Relaxed structures: H4SnNBr3

In H4SnNBr3, every Br atom was replaced by Cl or I. Each began in the structure of H4SnNBr3, and the atoms and the lattice relaxed within its symmetry.

H4SnNBr3 (R3), relaxed in PBEsol (our DFT code):
{"group": "R3", "cell": {"a": 7.677, "c": 11.219}, "sites": [["Br", "9b", 0.0049, 0.4286, 0.9162], ["H", "3a", 0, 0, 0.0903], ["H", "9b", 0.1311, 0.0039, 0.9677], ["N", "3a", 0, 0, 0.9978], ["Sn", "3a", 0, 0, 0.4436]]}

H4SnNBr3 (R3), relaxed in r2SCAN (our DFT code):
{"group": "R3", "cell": {"a": 7.739, "c": 12.019}, "sites": [["Br", "9b", 0.0875, 0.3366, 0.2378], ["H", "3a", 0, 0, 0.0893], ["H", "9b", 0.1309, 0.011, 0.9757], ["N", "3a", 0, 0, 0.0041], ["Sn", "3a", 0, 0, 0.4496]]}

H4SnNBr3 (R3), relaxed in GAM (VASP):
{"group": "R3", "cell": {"a": 7.898, "c": 12.219}, "sites": [["Br", "9b", 0.0008, 0.4125, 0.9045], ["H", "3a", 0, 0, 0.0867], ["H", "9b", 0.1266, 0.0092, 0.9755], ["N", "3a", 0, 0, 0.0034], ["Sn", "3a", 0, 0, 0.4531]]}

H4SnNBr3 (R3), relaxed in r2SCAN+rVV10 (our DFT code):
{"group": "R3", "cell": {"a": 7.69, "c": 11.614}, "sites": [["Br", "9b", 0.0925, 0.3334, 0.2425], ["H", "3a", 0, 0, 0.09], ["H", "9b", 0.1313, 0.0096, 0.9726], ["N", "3a", 0, 0, 0.0017], ["Sn", "3a", 0, 0, 0.4465]]}

H4SnNBr3 (R3), relaxed in sX-LDA (VASP):
{"group": "R3", "cell": {"a": 7.585, "c": 11.181}, "sites": [["Br", "9b", 0.0042, 0.4299, 0.9133], ["H", "3a", 0, 0, 0.0915], ["H", "9b", 0.1307, 0.0063, 0.9707], ["N", "3a", 0, 0, 0.0005], ["Sn", "3a", 0, 0, 0.4393]]}

H4SnNCl3 (R3), relaxed in HSE06 (our DFT code):
{"group": "R3", "cell": {"a": 7.436, "c": 11.822}, "sites": [["Cl", "9b", 0.0845, 0.3493, 0.2366], ["H", "3a", 0, 0, 0.0908], ["H", "9b", 0.1373, 0.0143, 0.9751], ["N", "3a", 0, 0, 0.0044], ["Sn", "3a", 0, 0, 0.4531]]}

H4SnNCl3 (R3), relaxed in PBEsol (our DFT code):
{"group": "R3", "cell": {"a": 7.31, "c": 10.933}, "sites": [["Cl", "9b", 0.0903, 0.3349, 0.2466], ["H", "3a", 0, 0, 0.094], ["H", "9b", 0.1389, 0.0068, 0.9681], ["N", "3a", 0, 0, 0.9992], ["Sn", "3a", 0, 0, 0.4459]]}

H4SnNCl3 (R3), relaxed in r2SCAN (our DFT code):
{"group": "R3", "cell": {"a": 7.355, "c": 11.69}, "sites": [["Cl", "9b", 0.0864, 0.3444, 0.2344], ["H", "3a", 0, 0, 0.0941], ["H", "9b", 0.1388, 0.0146, 0.977], ["N", "3a", 0, 0, 0.0066], ["Sn", "3a", 0, 0, 0.4483]]}

H4SnNCl3 (R3), relaxed in GAM (VASP):
{"group": "R3", "cell": {"a": 7.474, "c": 11.591}, "sites": [["Cl", "9b", 0.0815, 0.3389, 0.2376], ["H", "3a", 0, 0, 0.0918], ["H", "9b", 0.1344, 0.0113, 0.9747], ["N", "3a", 0, 0, 0.0042], ["Sn", "3a", 0, 0, 0.4501]]}

H4SnNCl3 (R3), relaxed in r2SCAN+rVV10 (our DFT code):
{"group": "R3", "cell": {"a": 7.297, "c": 11.386}, "sites": [["Cl", "9b", 0.0904, 0.3404, 0.2375], ["H", "3a", 0, 0, 0.095], ["H", "9b", 0.1397, 0.0135, 0.975], ["N", "3a", 0, 0, 0.0051], ["Sn", "3a", 0, 0, 0.4456]]}

H4SnNCl3 (R3), relaxed in sX-LDA (VASP):
{"group": "R3", "cell": {"a": 7.207, "c": 10.894}, "sites": [["Cl", "9b", 0.0913, 0.3343, 0.2431], ["H", "3a", 0, 0, 0.0958], ["H", "9b", 0.1384, 0.0088, 0.9716], ["N", "3a", 0, 0, 0.0025], ["Sn", "3a", 0, 0, 0.4408]]}

H4SnNI3 (R3), relaxed in HSE06 (our DFT code):
{"group": "R3", "cell": {"a": 8.337, "c": 12.793}, "sites": [["H", "3a", 0, 0, 0.0812], ["H", "9b", 0.1205, 0.008, 0.9745], ["I", "9b", 0.0857, 0.3335, 0.2411], ["N", "3a", 0, 0, 0.0012], ["Sn", "3a", 0, 0, 0.4541]]}

H4SnNI3 (R3), relaxed in PBEsol (our DFT code):
{"group": "R3", "cell": {"a": 8.207, "c": 11.881}, "sites": [["H", "3a", 0, 0, 0.0851], ["H", "9b", 0.1221, 0.0027, 0.9693], ["I", "9b", 0.0076, 0.4306, 0.9166], ["N", "3a", 0, 0, 0.9977], ["Sn", "3a", 0, 0, 0.4429]]}

H4SnNI3 (R3), relaxed in r2SCAN (our DFT code):
{"group": "R3", "cell": {"a": 8.318, "c": 12.703}, "sites": [["H", "3a", 0, 0, 0.0836], ["H", "9b", 0.1211, 0.0086, 0.9761], ["I", "9b", 0.0016, 0.4212, 0.9059], ["N", "3a", 0, 0, 0.0029], ["Sn", "3a", 0, 0, 0.4508]]}

H4SnNI3 (R3), relaxed in GAM (VASP):
{"group": "R3", "cell": {"a": 8.469, "c": 13.219}, "sites": [["H", "3a", 0, 0, 0.0805], ["H", "9b", 0.1179, 0.0083, 0.9776], ["I", "9b", 0.0038, 0.4112, 0.9033], ["N", "3a", 0, 0, 0.0035], ["Sn", "3a", 0, 0, 0.4567]]}

H4SnNI3 (R3), relaxed in r2SCAN+rVV10 (our DFT code):
{"group": "R3", "cell": {"a": 8.264, "c": 12.187}, "sites": [["H", "3a", 0, 0, 0.0841], ["H", "9b", 0.1214, 0.0071, 0.9722], ["I", "9b", 0.004, 0.4304, 0.9118], ["N", "3a", 0, 0, 0.9999], ["Sn", "3a", 0, 0, 0.4472]]}

H4SnNI3 (R3), relaxed in sX-LDA (VASP):
{"group": "R3", "cell": {"a": 8.155, "c": 11.781}, "sites": [["H", "3a", 0, 0, 0.0862], ["H", "9b", 0.1223, 0.0077, 0.9714], ["I", "9b", 0.0062, 0.4323, 0.915], ["N", "3a", 0, 0, 0.9998], ["Sn", "3a", 0, 0, 0.4382]]}

H4SnNI3 (R3), held on the lattice of H4SnNBr3, relaxed in HSE06 (our DFT code):
{"group": "R3", "cell": {"a": 7.792, "c": 12.155}, "sites": [["H", "3a", 0, 0, 0.088], ["H", "9b", 0.1298, 0.0107, 0.9756], ["I", "9b", 0.0057, 0.4286, 0.9103], ["N", "3a", 0, 0, 0.0038], ["Sn", "3a", 0, 0, 0.4339]]}

H4SnNI3 (R3), held on the lattice of H4SnNBr3, relaxed in PBEsol (our DFT code):
{"group": "R3", "cell": {"a": 7.677, "c": 11.218}, "sites": [["H", "3a", 0, 0, 0.0925], ["H", "9b", 0.1325, 0.0071, 0.9697], ["I", "9b", 0.0003, 0.4322, 0.9202], ["N", "3a", 0, 0, 0.9999], ["Sn", "3a", 0, 0, 0.4213]]}

H4SnNI3 (R3), held on the lattice of H4SnNBr3, relaxed in r2SCAN (our DFT code):
{"group": "R3", "cell": {"a": 7.739, "c": 12.019}, "sites": [["H", "3a", 0, 0, 0.0909], ["H", "9b", 0.1331, 0.0164, 0.9772], ["I", "9b", 0.0034, 0.4267, 0.9099], ["N", "3a", 0, 0, 0.0058], ["Sn", "3a", 0, 0, 0.4254]]}

H4SnNI3 (R3), held on the lattice of H4SnNBr3, relaxed in GAM (VASP):
{"group": "R3", "cell": {"a": 7.9, "c": 12.214}, "sites": [["H", "3a", 0, 0, 0.0879], ["H", "9b", 0.1284, 0.0138, 0.9766], ["I", "9b", 0.0075, 0.4207, 0.9084], ["N", "3a", 0, 0, 0.0047], ["Sn", "3a", 0, 0, 0.4357]]}

H4SnNI3 (R3), held on the lattice of H4SnNBr3, relaxed in r2SCAN+rVV10 (our DFT code):
{"group": "R3", "cell": {"a": 7.688, "c": 11.618}, "sites": [["H", "3a", 0, 0, 0.0922], ["H", "9b", 0.1343, 0.0164, 0.9747], ["I", "9b", 0.0975, 0.3341, 0.2488], ["N", "3a", 0, 0, 0.004], ["Sn", "3a", 0, 0, 0.4165]]}

H4SnNI3 (R3), held on the lattice of H4SnNBr3, relaxed in sX-LDA (VASP):
{"group": "R3", "cell": {"a": 7.603, "c": 11.123}, "sites": [["H", "3a", 0, 0, 0.0903], ["H", "9b", 0.132, 0.0099, 0.969], ["I", "9b", 0.0004, 0.4384, 0.9214], ["N", "3a", 0, 0, 0.9989], ["Sn", "3a", 0, 0, 0.4231]]}
